Crystal record: Sr6AgIn (I4/mmm)

The starting structure is a calculated one from the Alexandria database (agm005822970).

Method
Structure relaxed by r2SCAN in the program VASP. Also run on that structure: OFR2 (VASP). Relaxed separately: PBEsol (VASP) and the machine-learned potential MACE-MPA-0.

Computing times, on virtual CPUs of a shared Intel Xeon server
Method | k-points | One run
r2SCAN (VASP) | 7×7×7 | not given
r2SCAN (GPAW) | 7×7×7 | 18 min on 8 CPUs
PBEsol (VASP) | 7×7×7 | not given
OFR2 (VASP) | 7×7×7 | not given
MACE-MPA-0 | n/a | under 1 s on 1 CPU
One run is the wall time to compute the 8-atom cell from scratch, at fixed geometry with those k-points, plus any analysis of its bands, orbitals and charges, which differs between methods.

OFR2 is an orbital-free form of r2SCAN, made for metals, which takes the density's Laplacian in place of the kinetic energy density. The density of states is a broadened average over interpolated bands, and can be 20% or more from the value at the Fermi level itself. The k-mesh alone can make changes of about 3% in the density of states, so its trend here is hardly resolved.

Properties
Property | Method and value
Formation energy (eV/atom) | r2SCAN gives −0.197, PBEsol gives −0.164, MACE-MPA-0 gives −0.179
Volume per atom (Å³) | r2SCAN gives 43.66, PBEsol gives 41.03, MACE-MPA-0 gives 43.52
Bulk modulus (GPa) | MACE-MPA-0 gives 17
Density of states at E_F (states/eV per atom) | r2SCAN gives 0.96, PBEsol gives 0.95, OFR2 gives 1.04

It has no band gap in r2SCAN.

Stability
At 0 K, MACE-MPA-0 finds a vibration that is very soft or unstable.

Structure
Tetragonal, I4/mmm (No. 139), with a = 5.803 Å, c = 20.747 Å
Sr 4e (0, 0, 0.2525), 8g (0, 1/2, 0.0903)
Ag 2a (0, 0, 0)
In 2b (0, 0, 1/2)